Bi5SbO8S (P1)

Bi5SbO8S was built from Bi6O8S (R-3) by replacing 16.7% of the Bi by Sb in an ordered pattern.

Structure relaxed by PBEsol in our DFT code. Also run on that structure: the hybrid HSE06 (VASP). Relaxed separately: r2SCAN (our DFT code).

Computing times, on virtual CPUs of a shared AMD EPYC server
Method | k-points | One run
PBEsol (our DFT code) | 5×5×5 | 2.9 min on 1 CPU
r2SCAN (our DFT code) | 5×5×5 | 2.4 min on 1 CPU
DD-r2SCANH (our DFT code) | 3×3×3 | 1.9 min on 2 CPUs
HSE06 (VASP) | 3×3×3 | not given
One run is the wall time to compute the 15-atom cell from scratch, at fixed geometry with those k-points, plus any analysis of its bands, orbitals and charges, which differs between methods. One run of DD-r2SCANH (our DFT code) leaves out the run for its permittivity.

Spin-orbit coupling is left out of the properties listed below, though the crystal holds Bi and Sb. The formation energy's elemental references include the S8 molecule.

Property | PBEsol | HSE06 | r2SCAN
Band gap (eV) | 1.64 | 2.55 | 2.33
Formation energy (eV/atom) | −1.145 | n/a | −1.193
Volume per atom (Å³) | 17.78 | n/a | 19.01
Mean static permittivity | 36.8 | n/a | 28.5
Bulk modulus (GPa) | 19 | n/a | 23
Harmonic-mean electron mass (m_e) | 0.446 | n/a | n/a

In PBEsol the gap is indirect.

At 0 K, PBEsol finds no imaginary vibration at the zone centre.

The crystal is triclinic, P1 (No. 1), with a = 6.757 Å, b = 6.760 Å, c = 7.744 Å, α = 90.7°, β = 115.4°, γ = 119.5°. Its sites are O (0.796, 0.405, 0.208), (0.219, 0.612, 0.830), (0.013, 0.864, 0.396), (0.000, 0.166, 0.602), (0.533, 0.152, 0.391), (0.434, 0.838, 0.604), (0.245, 0.395, 0.391), (0.769, 0.593, 0.590); S (0.980, 0.982, 0.987); Sb (0.542, 0.425, 0.287); Bi (0.456, 0.564, 0.723), (0.855, 0.098, 0.275), (0.160, 0.900, 0.720), (0.175, 0.742, 0.275), (0.823, 0.264, 0.720). Sb has 4 O at 2.00 to 2.38 and 1 S at 3.14 Å.